Computed properties of GeHfCSn (Pmm2)

This crystal was built from GeSiCSn (Pmm2; itself made from SiC by substitution) by replacing Si by Hf.

How was it computed?
The geometry is from PBE (GPAW, 550 eV cutoff) under symmetry constraints.

Computing times, on virtual CPUs of a shared server
Method | k-points | One run
PBE (GPAW) | 9×11×6 | 2.4 min on 2 CPUs
One run is the wall time to compute the 4-atom cell from scratch, at fixed geometry with those k-points, plus any analysis of its bands, orbitals and charges, which differs between methods.

The cell's proportions changed by 39% as it relaxed. The density of states is a broadened average over interpolated bands, and can be 20% or more from the value at the Fermi level itself. The formation energy's elemental references include diamond-cubic C. The Fermi velocity is from interpolated bands, which at times puts it 10 to 20% too low.

What does the calculation predict?
Formation energy (eV/atom): PBE gives 0.342
Volume per atom (Å³): PBE gives 21.13
Density of states at E_F (states/eV per atom): PBE gives 0.52
Mean Fermi velocity (10⁵ m/s): PBE gives 4.2

It has no band gap in PBE. The machine-learned potential SevenNet-0 has no result, as it relaxes the crystal to another structure.

What is known of its stability?
In PBE it is unstable against its elements.

Where are the atoms?
The crystal is orthorhombic (Pmm2). Its primitive cell in JSON:
{"lattice_angstrom": [[3.4269, 0.0, 0.0], [0.0, 3.6595, 0.0], [0.0, 0.0, 6.7401]], "species": ["C", "Hf", "Ge", "Sn"], "fractional": [[0.0, 0.0, 0.9929], [0.0, 0.5, 0.8241], [0.5, 0.5, 0.4929], [0.5, 0.0, 0.1901]]}